Relaxed structures: Nb3Pb

In Nb3Pb, a fraction x of the Pb atoms was replaced by In. Every composition used one cell of 8 atoms with 2 of these sites, and the atoms and the lattice relaxed.

Nb3Pb (Pm-3n), relaxed in rev-vdW-DF2 (CP2K):
{"group": "Pm-3n", "cell": {"a": 5.396}, "sites": [["Nb", "6c", 0, 0.5, 0.25], ["Pb", "2a", 0, 0, 0]]}

Nb6InPb (Pm-3), relaxed in r2SCAN (VASP):
{"group": "Pm-3", "cell": {"a": 5.329}, "sites": [["In", "1a", 0, 0, 0], ["Nb", "6f", 0, 0.5, 0.2488], ["Pb", "1b", 0.5, 0.5, 0.5]]}

Nb6InPb (Pm-3), relaxed in rev-vdW-DF2 (CP2K):
{"group": "Pm-3", "cell": {"a": 5.36}, "sites": [["In", "1a", 0, 0, 0], ["Nb", "6f", 0, 0.5, 0.2459], ["Pb", "1b", 0.5, 0.5, 0.5]]}
